Relaxed structures: Mo4Se7S

Sheets with different numbers of (0001) layers were taken from layered Mo4Se7S, stacked as in the bulk. Each sheet stands free in vacuum, and its atoms and in-plane lattice relaxed.

Mo4Se7S (R3m), relaxed in HSE06+D3 (VASP):
{"group": "R3m", "cell": {"a": 6.496, "c": 19.575}, "sites": [["Mo", "3a", 0, 0, 0.1677], ["Mo", "9b", 0.1682, 0.3364, 0.5008], ["S", "3a", 0, 0, 0.9105], ["Se", "3a", 0, 0, 0.7482], ["Se", "9b", 0.0001, 0.5, 0.7497], ["Se", "9b", 0.1668, 0.3336, 0.2522]]}

Mo4Se7S (R3m), relaxed in rev-vdW-DF2 (Quantum ESPRESSO):
{"group": "R3m", "cell": {"a": 6.572, "c": 19.511}, "sites": [["Mo", "3a", 0, 0, 0.1676], ["Mo", "9b", 0.1682, 0.3365, 0.5008], ["S", "3a", 0, 0, 0.9119], ["Se", "3a", 0, 0, 0.7471], ["Se", "9b", 0.0001, 0.5, 0.7486], ["Se", "9b", 0.1668, 0.3335, 0.2532]]}

A sheet of Mo4Se7S (R3m), 1 layer, relaxed in HSE06+D3 (VASP):
12
Lattice="6.4973 0 0 -3.2486 5.6268 0 0 0 16.3885" pbc="T T F"
Se 1.624 0.939 6.519
Se 0.001 3.75 6.519
Se 3.247 3.75 6.519
S 4.873 0.938 6.687
Mo -0.015 1.867 8.182
Mo 3.264 1.867 8.182
Mo -1.624 4.689 8.179
Mo 1.624 4.707 8.182
Se 1.624 0.939 9.836
Se 0.001 3.751 9.836
Se 3.248 3.751 9.836
Se 4.873 0.938 9.87

A sheet of Mo4Se7S (R3m), 1 layer, relaxed in rev-vdW-DF2 (Quantum ESPRESSO):
12
Lattice="6.5603 0 0 -3.2801 5.6814 0 0 0 16.3885" pbc="T T F"
Se 1.64 0.948 6.506
Se 0.001 3.787 6.506
Se 3.279 3.787 6.506
S 4.92 0.947 6.669
Mo -0.015 1.885 8.182
Mo 3.295 1.885 8.182
Mo -1.64 4.734 8.18
Mo 1.64 4.752 8.182
Se 1.64 0.948 9.849
Se 0.001 3.787 9.849
Se 3.279 3.787 9.849
Se 4.92 0.947 9.884

A sheet of Mo4Se7S (R3m), 2 layers, relaxed in HSE06+D3 (VASP):
24
Lattice="6.4961 0 0 -3.2481 5.6258 0 0 0 22.8476" pbc="T T F"
Se 1.624 0.94 6.472
Se 0.002 3.75 6.472
Se 3.246 3.75 6.472
S 4.872 0.938 6.641
Mo -0.014 1.867 8.136
Mo 3.262 1.867 8.136
Mo -1.624 4.688 8.131
Mo 1.624 4.705 8.136
Se 1.624 0.937 9.788
Se 4.872 0.938 9.819
Se -0.001 3.751 9.788
Se 3.249 3.751 9.788
Se -0.001 1.875 13.028
Se 3.249 1.875 13.028
Se 1.624 4.689 13.028
S -1.624 4.688 13.191
Mo -1.624 2.831 14.687
Mo 1.624 2.813 14.686
Mo -3.233 5.617 14.687
Mo -0.016 5.617 14.687
Se -0.002 1.874 16.342
Se 3.25 1.874 16.342
Se 1.624 4.69 16.342
Se -1.624 4.688 16.375

A sheet of Mo4Se7S (R3m), 2 layers, relaxed in rev-vdW-DF2 (Quantum ESPRESSO):
24
Lattice="6.566 0 0 -3.283 5.6863 0 0 0 22.8476" pbc="T T F"
Se 1.641 0.95 6.479
Se 0.002 3.79 6.479
Se 3.281 3.79 6.479
S 4.924 0.948 6.643
Mo -1.641 4.739 8.15
Mo -0.014 1.887 8.155
Mo 3.297 1.887 8.155
Mo 1.641 4.755 8.155
Se 1.641 0.946 9.823
Se -0.001 3.792 9.823
Se 3.284 3.792 9.823
Se 4.924 0.948 9.853
Se 0 1.895 12.995
Se 3.283 1.895 12.995
Se 1.641 4.739 12.995
S -1.641 4.739 13.15
Mo 1.641 2.843 14.669
Mo -1.641 2.862 14.668
Mo -3.267 5.677 14.668
Mo -0.016 5.677 14.668
Se -0.002 1.894 16.336
Se 3.285 1.894 16.336
Se 1.641 4.741 16.336
Se -1.641 4.739 16.369
